Crystal record: SnHg2ZnTe4 (P-4m2)

This crystal was built from CdHg2ZnTe4 (P-4m2; itself made from CdTe by substitution) by replacing Cd by Sn.

How was it computed?
Our DFT code relaxed the cell in HSE06, with our DFT code's soft PAW datasets, plane waves to 420 eV, Gaussian smearing of 0.02 eV. A copy was also relaxed with r2SCAN (our DFT code) and r2SCAN+rVV10+SOC (our DFT code).

Computing times, on virtual CPUs of a shared AMD EPYC server
Method | k-points | One run
HSE06 (our DFT code) | 6×6×2 | 75 s on 4 CPUs
r2SCAN (our DFT code) | 6×6×2 | 69 s on 1 CPU
MGGAC (VASP) | 6×6×2 | not given
r2SCAN+rVV10+SOC (our DFT code) | 6×6×2 | 78 s on 2 CPUs
HSE12 (VASP) | 3×3×1 | not given
One run is the wall time to compute the 8-atom cell from scratch, at fixed geometry with those k-points, plus any analysis of its bands, orbitals and charges, which differs between methods.

A machine-learned potential finds that this structure, once disturbed, distorts and gains at least 39 meV per atom.

Where are the atoms?
The crystal is tetragonal (P-4m2). Its primitive cell in extended XYZ format, in Å:
8
Lattice="4.5933 0 0 0 4.5933 0 0 0 13.6823" pbc="T T T"
Zn 2.297 2.297 0
Sn 2.297 2.297 6.841
Te 2.297 0 4.768
Te 0 2.297 1.424
Te 2.297 0 12.259
Te 0 2.297 8.914
Hg 0 0 10.591
Hg 0 0 3.091

Zn has 4 Te at 2.70 Å; Sn has 4 Te at 3.09 Å; Hg has 4 Te at 2.84 Å.

What does the calculation predict?
Band gap (eV): HSE06 gives 0.47, r2SCAN gives 0.11, r2SCAN+rVV10+SOC gives 0.00
Formation energy (eV/atom): HSE06 gives −0.252, r2SCAN gives −0.193, r2SCAN+rVV10+SOC gives −0.162
Volume per atom (Å³): HSE06 gives 36.08, r2SCAN gives 35.95, r2SCAN+rVV10+SOC gives 35.01

In HSE06 the gap is indirect. mBJ in the program VASP has no result, as it failed a test of convergence.

What is known of its stability?
At 0 K, HSE06 finds a vibration that is very soft or unstable.